Relaxed structures: Ba2YInSe5

In Ba2YInSe5, one Se atom in 20 (next to 1 Y) was replaced by As, Te or Bi. All runs used one cell of 36 atoms, in which the atoms and the lattice relaxed.

Ba2YInSe5 (P21), relaxed in r2SCAN:
{"group": "P2_1", "cell": {"a": 4.288, "b": 13.427, "c": 9.746, "beta": 102.69}, "sites": [["Ba", "2a", 0.1176, 0.001, 0.2349], ["Ba", "2a", 0.1322, 0.3676, 0.264], ["In", "2a", 0.446, 0.2456, 0.8924], ["Se", "2a", 0.0509, 0.6331, 0.1014], ["Se", "2a", 0.2907, 0.0235, 0.5818], ["Se", "2a", 0.3123, 0.3112, 0.6251], ["Se", "2a", 0.355, 0.6812, 0.7106], ["Se", "2a", 0.4957, 0.9148, 0.9913], ["Y", "2a", 0.2109, 0.6629, 0.4214]]}

Ba2YInSe5 (P21), relaxed in PBEsol:
{"group": "P2_1", "cell": {"a": 4.24, "b": 13.152, "c": 9.554, "beta": 102.8}, "sites": [["Ba", "2a", 0.1179, 0.9994, 0.2351], ["Ba", "2a", 0.1328, 0.3684, 0.265], ["In", "2a", 0.4487, 0.2432, 0.8978], ["Se", "2a", 0.0507, 0.6269, 0.1009], ["Se", "2a", 0.2908, 0.0241, 0.5823], ["Se", "2a", 0.3122, 0.3145, 0.6252], ["Se", "2a", 0.3573, 0.6814, 0.7153], ["Se", "2a", 0.4945, 0.9179, 0.9889], ["Y", "2a", 0.2113, 0.6651, 0.4218]]}

Ba2YInSe5 (started in P21), relaxed in HSE06:
{"group": "Cmc2_1", "cell": {"a": 4.277, "b": 19.032, "c": 13.42}, "sites": [["Ba", "4a", 0, 0.1178, 0.9981], ["Ba", "4a", 0, 0.1316, 0.6323], ["In", "4a", 0, 0.4451, 0.7544], ["Se", "4a", 0, 0.0517, 0.3668], ["Se", "4a", 0, 0.2907, 0.9768], ["Se", "4a", 0, 0.3122, 0.6891], ["Se", "4a", 0, 0.3552, 0.3185], ["Se", "4a", 0, 0.4963, 0.0858], ["Y", "4a", 0, 0.2107, 0.3372]]}

As substituting for Se (next to 1 Y) in Ba2YInSe5 (P21), 1 in 20, spin-polarized, relaxed in r2SCAN (doubtful: the cells may differ in a second way, such as a distortion that only some of them made, so their differences needn't come from the stated change):
36
Lattice="-8.5358 -0.0013 0.0015 2.1325 -9.4121 0.0352 4.2656 -0.0496 13.5808" pbc="T T T"
Se -6.394 -3.932 0.41
Se -2.142 -3.925 0.413
Se -4.275 -0.947 1.798
Se 0.006 -0.946 1.792
Y -4.267 -3.985 2.279
Y -0.001 -3.973 2.27
Se -4.269 -6.724 2.489
Se -0.004 -6.714 2.486
In -6.404 -0.927 3.319
In -2.133 -0.931 3.291
Se -6.404 -3.49 4.249
Se -2.131 -3.495 4.247
Ba -2.132 -6.863 5.041
Ba 2.128 -6.856 5.026
Se 0.007 -9.288 5.617
Se -4.276 -9.294 5.655
Ba -4.229 -2.167 6.72
Ba -0.038 -2.22 6.697
Se 0.009 -5.483 7.223
Se -4.279 -5.43 7.16
Se -2.135 -8.465 8.616
Se 2.121 -8.489 8.624
Y 2.201 -5.57 9.107
Y -2.203 -5.46 9.114
As 2.114 -2.617 9.235
Se -2.113 -2.669 9.279
In 4.274 -9.382 9.878
In -0.016 -8.521 10.146
Se -0.001 -5.937 11.044
Se 4.254 -5.827 11.042
Ba -0.02 -2.562 11.943
Ba 4.287 -2.601 11.929
Se -2.138 -0.122 12.426
Se 2.134 -0.1 12.388
Ba 2.149 -7.218 13.55
Ba -2.159 -7.225 13.552

As substituting for Se (next to 1 Y) in Ba2YInSe5 (P21), 1 in 20, spin-polarized, relaxed in PBEsol (doubtful: the cells may differ in a second way, such as a distortion that only some of them made, so their differences needn't come from the stated change):
36
Lattice="-8.4444 -0.0042 0.0016 2.1064 -9.2248 0.016 4.2198 -0.0206 13.2997" pbc="T T T"
Se -6.327 -3.849 0.396
Se -2.119 -3.84 0.402
Se -4.229 -0.92 1.674
Se 0.005 -0.916 1.666
Y -0.001 -3.887 2.244
Y -4.223 -3.899 2.251
Se -4.228 -6.631 2.432
Se -0.005 -6.619 2.428
In -6.337 -0.833 3.211
In -2.11 -0.84 3.186
Se -6.335 -3.406 4.192
Se -2.108 -3.414 4.189
Ba -2.114 -6.712 4.939
Ba 2.103 -6.702 4.93
Se 0.004 -9.077 5.523
Se -4.234 -9.084 5.563
Ba -0.03 -2.16 6.557
Ba -4.191 -2.119 6.571
Se -4.233 -5.323 7.011
Se -0.003 -5.374 7.071
Se -2.113 -8.263 8.342
Se 2.097 -8.299 8.348
Y 2.164 -5.423 8.937
Y -2.176 -5.334 8.943
As 2.096 -2.574 9.034
Se -2.095 -2.557 9.085
In 4.23 -9.185 9.628
In -0.016 -8.392 9.886
Se -0.008 -5.805 10.849
Se 4.209 -5.729 10.849
Ba -0.012 -2.499 11.672
Ba 4.231 -2.526 11.667
Se -2.115 -0.121 12.213
Se 2.11 -0.084 12.164
Ba -2.136 -7.057 13.247
Ba 2.119 -7.05 13.248

As substituting for Se (next to 1 Y) in Ba2YInSe5 (P21), 1 in 20, spin-polarized, relaxed in HSE06 (doubtful: the cells may differ in a second way, such as a distortion that only some of them made, so their differences needn't come from the stated change):
36
Lattice="-8.5168 0.0001 0.0009 2.1293 -9.409 0.0404 4.2571 -0.0577 13.5823" pbc="T T T"
Se -6.379 -3.931 0.411
Se -2.138 -3.924 0.414
Se -4.266 -0.963 1.803
Se 0.007 -0.962 1.797
Y -4.257 -3.984 2.281
Y -0.001 -3.973 2.271
Se -4.257 -6.72 2.491
Se -0.001 -6.711 2.488
In -2.128 -0.953 3.292
In -6.39 -0.949 3.32
Se -6.391 -3.498 4.248
Se -2.126 -3.502 4.247
Ba -2.125 -6.869 5.039
Ba 2.127 -6.862 5.025
Se 0.009 -9.296 5.613
Se -4.265 -9.302 5.651
Ba -4.218 -2.171 6.73
Ba -0.038 -2.229 6.706
Se 0.013 -5.485 7.223
Se -4.268 -5.425 7.157
Se -2.131 -8.461 8.629
Se 2.116 -8.484 8.635
Y 2.197 -5.571 9.106
Y -2.196 -5.459 9.112
As 2.109 -2.604 9.242
Se -2.106 -2.674 9.282
In 4.262 -9.357 9.896
In -0.015 -8.508 10.154
Se 0.004 -5.933 11.041
Se 4.247 -5.827 11.039
Ba 4.28 -2.611 11.93
Ba -0.02 -2.56 11.95
Se -2.134 -0.119 12.422
Se 2.131 -0.105 12.394
Ba -2.15 -7.222 13.563
Ba 2.147 -7.215 13.559

Te substituting for Se (next to 1 Y) in Ba2YInSe5 (P21), 1 in 20, relaxed in r2SCAN:
36
Lattice="-8.5974 0.0012 0.0001 2.1507 -9.5259 0.0159 4.2986 -0.023 13.5113" pbc="T T T"
Ba -6.452 -7.286 0.025
Ba -2.145 -7.272 0.017
Se -6.447 -4.009 0.358
Se -2.148 -3.986 0.35
Se -4.305 -0.987 1.797
Se 0.009 -0.988 1.797
Y -4.295 -4.035 2.22
Y -0.001 -4.035 2.222
Se -4.295 -6.78 2.458
Se -0.004 -6.78 2.462
In -6.447 -1.034 3.317
In -2.149 -1.026 3.289
Se -6.446 -3.579 4.202
Se -2.149 -3.573 4.196
Ba -2.154 -7.015 4.982
Ba 2.155 -7.009 4.968
Se -4.3 -9.457 5.603
Se 0.005 -9.436 5.573
Ba -0.053 -2.255 6.693
Ba -4.242 -2.245 6.696
Se -4.297 -5.554 7.077
Se -0.001 -5.562 7.081
Se -2.145 -8.551 8.569
Se 2.143 -8.582 8.583
Y 2.153 -5.612 8.953
Y -2.153 -5.51 8.969
Se -2.148 -2.762 9.218
Te 2.152 -2.631 9.221
In 4.31 -8.577 10.093
In -0.012 -8.516 10.089
Se 4.298 -5.997 10.947
Se 0.002 -5.97 10.957
Ba -4.255 -2.53 11.822
Ba -0.042 -2.522 11.821
Se -2.151 -0.069 12.365
Se 2.15 -0.086 12.39

Te substituting for Se (next to 1 Y) in Ba2YInSe5 (P21), 1 in 20, relaxed in PBEsol:
36
Lattice="-8.5014 0.0018 0.0002 2.1273 -9.3117 0.0161 4.2504 -0.0235 13.2515" pbc="T T T"
Se -6.374 -3.915 0.365
Se -2.123 -3.892 0.354
Se -4.259 -0.951 1.683
Se 0.011 -0.954 1.683
Y -4.246 -3.946 2.208
Y 0 -3.948 2.209
Se -4.248 -6.675 2.415
Se -0.003 -6.676 2.42
In -6.375 -0.949 3.224
In -2.124 -0.94 3.192
Se -2.124 -3.491 4.153
Se 2.129 -3.496 4.164
Ba -2.131 -6.837 4.898
Ba 2.132 -6.833 4.887
Se -4.252 -9.218 5.542
Se 0.005 -9.193 5.506
Ba -4.193 -2.188 6.546
Ba -0.053 -2.2 6.542
Se -4.251 -5.424 6.954
Se -0.001 -5.434 6.958
Se -2.12 -8.363 8.32
Se 2.118 -8.397 8.331
Y 2.13 -5.481 8.815
Y -2.13 -5.381 8.827
Se -2.124 -2.647 9.045
Te 2.128 -2.516 9.042
In 4.261 -8.476 9.86
In -0.012 -8.389 9.858
Se 4.25 -5.876 10.775
Se 0.001 -5.839 10.788
Ba -4.206 -2.5 11.605
Ba -0.042 -2.489 11.604
Se -2.128 -0.095 12.164
Se 2.126 -0.119 12.197
Ba 2.13 -7.136 13.249
Ba -2.131 -7.148 13.254

Te substituting for Se (next to 1 Y) in Ba2YInSe5 (P21), 1 in 20, relaxed in HSE06:
36
Lattice="-8.5749 0 0.0001 2.1437 -9.534 0.0148 4.2873 -0.021 13.504" pbc="T T T"
Ba -6.436 -7.286 0.036
Ba -2.14 -7.27 0.027
Se -2.143 -3.991 0.345
Se -6.432 -4.014 0.352
Se -4.295 -1.006 1.797
Se 0.007 -1.007 1.797
Y -4.286 -4.038 2.216
Y -0.002 -4.038 2.218
Se -4.284 -6.782 2.459
Se -0.004 -6.782 2.463
In -6.431 -1.057 3.315
In -2.144 -1.049 3.288
Se -6.431 -3.592 4.195
Se -2.144 -3.584 4.192
Ba -2.149 -7.031 4.979
Ba 2.149 -7.023 4.964
Se -4.29 -9.478 5.59
Se 0.004 -9.457 5.562
Ba -4.233 -2.255 6.703
Ba -0.053 -2.266 6.699
Se -4.286 -5.557 7.068
Se -0.001 -5.565 7.072
Se 2.139 -8.575 8.583
Se -2.14 -8.545 8.57
Y 2.148 -5.615 8.945
Y -2.147 -5.515 8.961
Se -2.144 -2.769 9.214
Te 2.144 -2.634 9.219
In 4.298 -8.558 10.09
In -0.012 -8.501 10.085
Se 0.003 -5.964 10.945
Se 4.286 -5.991 10.937
Ba -4.245 -2.52 11.814
Ba -0.043 -2.511 11.813
Se -2.145 -0.055 12.353
Se 2.144 -0.072 12.378

Bi substituting for Se (next to 1 Y) in Ba2YInSe5 (P21), 1 in 20, spin-polarized, relaxed in r2SCAN (doubtful: the cells may differ in a second way, such as a distortion that only some of them made, so their differences needn't come from the stated change):
36
Lattice="-8.5535 -0.0004 0.001 2.1379 -9.4988 0.0418 4.2751 -0.0586 13.6561" pbc="T T T"
Se -6.409 -3.989 0.425
Se -2.146 -3.966 0.421
Se -4.292 -0.979 1.809
Se 0.013 -0.981 1.803
Y -4.276 -4.037 2.289
Y -0.002 -4.028 2.283
Se -4.274 -6.772 2.51
Se -0.006 -6.763 2.51
In -6.418 -0.97 3.339
In -2.137 -0.962 3.284
Se -2.14 -3.534 4.243
Se -6.416 -3.535 4.257
Ba -2.139 -6.94 5.08
Ba 2.139 -6.927 5.05
Se 0.01 -9.377 5.608
Se -4.285 -9.403 5.669
Ba -0.08 -2.262 6.645
Ba -4.196 -2.204 6.674
Se -4.281 -5.498 7.195
Se 0.013 -5.541 7.245
Se 2.099 -8.614 8.697
Se -2.128 -8.503 8.673
Y 2.211 -5.759 9.144
Y -2.187 -5.498 9.152
Se -2.121 -2.711 9.327
Bi 2.117 -2.626 9.284
In 4.304 -9.268 10.047
In -0.039 -8.561 10.227
Se 0.008 -5.991 11.105
Se 4.281 -5.941 11.091
Ba 4.321 -2.628 12.05
Ba -0.047 -2.545 12.084
Se -2.158 -0.099 12.496
Se 2.142 -0.078 12.543
Ba -2.16 -7.292 13.648
Ba 2.15 -7.278 13.641

Bi substituting for Se (next to 1 Y) in Ba2YInSe5 (P21), 1 in 20, spin-polarized, relaxed in PBEsol (doubtful: the cells may differ in a second way, such as a distortion that only some of them made, so their differences needn't come from the stated change):
36
Lattice="-8.4658 -0.0073 0.0008 2.1083 -9.2443 0.0357 4.2315 -0.0457 13.425" pbc="T T T"
Se -6.348 -3.894 0.418
Se -2.122 -3.875 0.412
Se -4.252 -0.941 1.699
Se 0.015 -0.941 1.693
Y -4.234 -3.929 2.267
Y -0.004 -3.923 2.265
Se -4.238 -6.658 2.476
Se -0.012 -6.652 2.478
In -6.354 -0.847 3.248
In -2.117 -0.816 3.186
Se -6.351 -3.436 4.206
Se -2.119 -3.426 4.183
Ba -2.13 -6.726 5.005
Ba 2.114 -6.716 4.983
Se -4.248 -9.126 5.619
Se 0.001 -9.086 5.556
Ba -0.076 -2.184 6.519
Ba -4.157 -2.144 6.531
Se -4.247 -5.355 7.092
Se 0 -5.384 7.121
Se -2.104 -8.288 8.433
Se 2.081 -8.407 8.465
Y 2.15 -5.577 9
Y -2.15 -5.356 9.003
Bi 2.112 -2.494 9.116
Se -2.12 -2.587 9.17
In 4.263 -8.857 9.934
In -0.038 -8.426 9.999
Se 4.237 -5.89 10.92
Se -0.006 -5.842 10.944
Ba 4.267 -2.569 11.838
Ba -0.043 -2.52 11.848
Se -2.133 -0.134 12.316
Se 2.119 -0.13 12.411
Ba -2.137 -7.123 13.421
Ba 2.114 -7.11 13.417
